Relaxed structures: ScRhNi4

In ScRhNi4, one Ni atom in 16 was replaced by Co, Cu or Pt. All runs used one cell of 24 atoms, in which the atoms and the lattice relaxed.

ScRhNi4 (F-43m), spin-polarized, relaxed in PBEsol:
{"group": "F-43m", "cell": {"a": 6.65}, "sites": [["Ni", "16e", 0.1244, 0.1244, 0.3756], ["Rh", "4d", 0.25, 0.25, 0.75], ["Sc", "4a", 0, 0, 0]]}

ScRhNi4 (F-43m), spin-polarized, relaxed in HSE06 (doubtful):
{"group": "F-43m", "cell": {"a": 6.738}, "sites": [["Ni", "16e", 0.1231, 0.1231, 0.3769], ["Rh", "4d", 0.25, 0.25, 0.75], ["Sc", "4a", 0, 0, 0]]}

Co substituting for Ni in ScRhNi4 (F-43m), 1 in 16, spin-polarized, relaxed in PBEsol:
{"group": "R3m", "cell": {"a": 9.412, "c": 11.519}, "sites": [["Co", "3a", 0, 0, 0.3743], ["Ni", "9b", 0.0833, 0.1666, 0.5396], ["Ni", "9b", 0.1667, 0.3334, 0.7093], ["Ni", "9b", 0.1679, 0.0839, 0.2092], ["Ni", "18c", 0.001, 0.25, 0.8753], ["Rh", "3a", 0, 0, 0.7498], ["Rh", "9b", 0.1687, 0.3375, 0.0835], ["Sc", "3a", 0, 0, 0.0011], ["Sc", "9b", 0.1686, 0.3373, 0.3327]]}

Co substituting for Ni in ScRhNi4 (F-43m), 1 in 16, spin-polarized, relaxed in r2SCAN (doubtful):
{"group": "R3m", "cell": {"a": 9.495, "c": 11.557}, "sites": [["Co", "3a", 0, 0, 0.374], ["Ni", "9b", 0.0833, 0.1666, 0.5391], ["Ni", "9b", 0.167, 0.334, 0.7099], ["Ni", "9b", 0.1694, 0.0847, 0.211], ["Ni", "18c", 0.0014, 0.2502, 0.8752], ["Rh", "3a", 0, 0, 0.7499], ["Rh", "9b", 0.1678, 0.3355, 0.0824], ["Sc", "3a", 0, 0, 0.0012], ["Sc", "9b", 0.17, 0.3401, 0.3322]]}

Co substituting for Ni in ScRhNi4 (F-43m), 1 in 16, spin-polarized, relaxed in HSE06 (doubtful):
{"group": "R3m", "cell": {"a": 9.681, "c": 11.664}, "sites": [["Co", "3a", 0, 0, 0.3692], ["Ni", "9b", 0.0021, 0.5011, 0.375], ["Ni", "9b", 0.0834, 0.1667, 0.5368], ["Ni", "9b", 0.1714, 0.0857, 0.2079], ["Ni", "18c", 0.0863, 0.4187, 0.5393], ["Rh", "3a", 0, 0, 0.7532], ["Rh", "9b", 0.1721, 0.3443, 0.0928], ["Sc", "3a", 0, 0, 0.0003], ["Sc", "9b", 0.1733, 0.3466, 0.3347]]}

Cu substituting for Ni in ScRhNi4 (F-43m), 1 in 16, spin-polarized, relaxed in PBEsol:
{"group": "R3m", "cell": {"a": 9.42, "c": 11.531}, "sites": [["Cu", "3a", 0, 0, 0.3763], ["Ni", "9b", 0.083, 0.166, 0.5439], ["Ni", "9b", 0.1671, 0.3342, 0.709], ["Ni", "9b", 0.1679, 0.0839, 0.2074], ["Ni", "18c", 0.0007, 0.2506, 0.8744], ["Rh", "3a", 0, 0, 0.7509], ["Rh", "9b", 0.0014, 0.5007, 0.749], ["Sc", "3a", 0, 0, 0.9995], ["Sc", "9b", 0.167, 0.334, 0.333]]}

Cu substituting for Ni in ScRhNi4 (F-43m), 1 in 16, spin-polarized, relaxed in r2SCAN (doubtful):
{"group": "R3m", "cell": {"a": 9.479, "c": 11.595}, "sites": [["Cu", "3a", 0, 0, 0.3762], ["Ni", "9b", 0.0826, 0.1652, 0.5444], ["Ni", "9b", 0.1669, 0.3339, 0.7095], ["Ni", "9b", 0.1681, 0.084, 0.2069], ["Ni", "18c", 0.0011, 0.251, 0.8742], ["Rh", "3a", 0, 0, 0.7513], ["Rh", "9b", 0.0017, 0.5009, 0.7488], ["Sc", "3a", 0, 0, 0.9989], ["Sc", "9b", 0.1668, 0.3336, 0.3331]]}

Cu substituting for Ni in ScRhNi4 (F-43m), 1 in 16, spin-polarized, relaxed in HSE06 (doubtful):
{"group": "R3m", "cell": {"a": 9.506, "c": 11.991}, "sites": [["Cu", "3a", 0, 0, 0.3737], ["Ni", "9b", 0.0823, 0.1646, 0.5408], ["Ni", "9b", 0.167, 0.334, 0.709], ["Ni", "9b", 0.1699, 0.085, 0.2072], ["Ni", "18c", 0.0023, 0.2525, 0.8757], ["Rh", "3a", 0, 0, 0.7525], ["Rh", "9b", 0.0036, 0.5018, 0.7503], ["Sc", "3a", 0, 0, 0.9999], ["Sc", "9b", 0.1684, 0.3368, 0.3326]]}

Pt substituting for Ni in ScRhNi4 (F-43m), 1 in 16, spin-polarized, relaxed in PBEsol:
{"group": "R3m", "cell": {"a": 9.433, "c": 11.689}, "sites": [["Ni", "9b", 0.0836, 0.1671, 0.5479], ["Ni", "9b", 0.1675, 0.3349, 0.7085], ["Ni", "9b", 0.1687, 0.0843, 0.2027], ["Ni", "18c", 0.0008, 0.2505, 0.8736], ["Pt", "3a", 0, 0, 0.3763], ["Rh", "3a", 0, 0, 0.7505], ["Rh", "9b", 0.0076, 0.5038, 0.7516], ["Sc", "3a", 0, 0, 0.9979], ["Sc", "9b", 0.1677, 0.3354, 0.334]]}

Pt substituting for Ni in ScRhNi4 (F-43m), 1 in 16, spin-polarized, relaxed in r2SCAN (doubtful):
{"group": "R3m", "cell": {"a": 9.498, "c": 11.779}, "sites": [["Ni", "9b", 0.0831, 0.1663, 0.5485], ["Ni", "9b", 0.1671, 0.3342, 0.7084], ["Ni", "9b", 0.1691, 0.0846, 0.2019], ["Ni", "18c", 0.0011, 0.2508, 0.8731], ["Pt", "3a", 0, 0, 0.376], ["Rh", "3a", 0, 0, 0.752], ["Rh", "9b", 0.0095, 0.5048, 0.7523], ["Sc", "3a", 0, 0, 0.9978], ["Sc", "9b", 0.167, 0.3339, 0.3342]]}

Pt substituting for Ni in ScRhNi4 (F-43m), 1 in 16, spin-polarized, relaxed in HSE06 (doubtful):
{"group": "R3m", "cell": {"a": 9.532, "c": 12.135}, "sites": [["Ni", "9b", 0.0001, 0.5, 0.3751], ["Ni", "9b", 0.0829, 0.1658, 0.5458], ["Ni", "9b", 0.1718, 0.0859, 0.2021], ["Ni", "18c", 0.0012, 0.2514, 0.8748], ["Pt", "3a", 0, 0, 0.3736], ["Rh", "3a", 0, 0, 0.7495], ["Rh", "9b", 0.0103, 0.5052, 0.7531], ["Sc", "3a", 0, 0, 0.9978], ["Sc", "9b", 0.1676, 0.3353, 0.3341]]}
